Relaxed structures: Sn2SiGe2

Films of Sn2SiGe2 were cut with (100) or (110) faces. Each has the bulk's composition, and bare surfaces. Indices refer to the conventional cell of the ordered crystal (C2/m). The in-plane lattice was held at the bulk's, and all atoms relaxed.

Sn2SiGe2 (C2/m), relaxed in PBEsol (Quantum ESPRESSO):
{"group": "C2/m", "cell": {"a": 6.582, "b": 3.782, "c": 9.011, "beta": 104.24}, "sites": [["Ge", "4i", 0.1157, 0.5, 0.8456], ["Si", "2a", 0, 0, 0], ["Sn", "4i", 0.209, 0, 0.6252]]}

The (100) surface of Sn2SiGe2 (C2/m), 9.4 Å film, relaxed in r2SCAN (VASP):
15
Lattice="8.8691 0 0 0 3.8405 0 0 0 21.8751" pbc="T T F"
Sn 5.817 1.92 6.476
Ge 7.829 0 6.939
Si 0.375 1.92 7.891
Ge 2.029 0 8.461
Sn 4.065 1.92 8.892
Sn 6.498 0 9.404
Ge 8.589 1.92 10.347
Si 1.373 0 10.938
Ge 3.027 1.92 11.528
Sn 5.118 0 12.471
Sn 7.551 1.92 12.984
Ge 0.717 0 13.414
Si 2.372 1.92 13.984
Ge 3.787 0 14.936
Sn 5.799 1.92 15.399

The (100) surface of Sn2SiGe2 (C2/m), 9.4 Å film, relaxed in PBEsol (Quantum ESPRESSO):
15
Lattice="9.011 0 0 0 3.781 0 0 0 21.8751" pbc="T T F"
Sn 5.998 1.891 6.593
Ge 8.087 0 6.87
Si 0.394 1.891 7.95
Ge 2.048 0 8.473
Sn 4.144 1.891 8.904
Sn 6.68 0 9.361
Ge 8.752 1.891 10.404
Si 1.395 0 10.938
Ge 3.049 1.891 11.471
Sn 5.121 0 12.514
Sn 7.658 1.891 12.971
Ge 0.742 0 13.403
Si 2.397 1.891 13.925
Ge 3.714 0 15.005
Sn 5.803 1.891 15.282

The (110) surface of Sn2SiGe2 (C2/m), 9.7 Å film, relaxed in r2SCAN (VASP):
15
Lattice="8.8701 -0.2007 0 -0.7656 3.7832 0 0 0 21.931" pbc="T T F"
Ge 1.219 0.323 6.365
Sn 5.142 3.141 7.445
Si 0.464 2.133 7.903
Sn 3.333 0.8 8.102
Ge 7.53 3.519 8.688
Sn 5.702 1.224 10.074
Ge 1.667 2.394 10.064
Si 0.682 0.223 10.966
Ge 7.801 1.634 11.867
Sn 3.766 2.803 11.857
Ge 1.937 0.509 13.243
Sn 6.135 3.228 13.829
Si 0.134 2.096 14.028
Sn 4.326 0.887 14.486
Ge 0.145 0.122 15.566

The (110) surface of Sn2SiGe2 (C2/m), 9.7 Å film, relaxed in PBEsol (Quantum ESPRESSO):
15
Lattice="9.011 -0.1383 0 -0.7525 3.7199 0 0 0 21.931" pbc="T T F"
Ge 1.173 0.318 6.385
Sn 5.25 3.128 7.508
Si 0.515 2.118 7.953
Sn 3.321 0.787 8.119
Ge 7.677 3.53 8.719
Sn 5.796 1.255 10.05
Ge 1.737 2.373 10.114
Si 0.694 0.224 10.966
Ge 7.91 1.656 11.817
Sn 3.851 2.774 11.881
Ge 1.969 0.499 13.212
Sn 6.326 3.242 13.812
Si 0.121 2.049 13.978
Sn 4.397 0.901 14.423
Ge 0.216 0.129 15.546
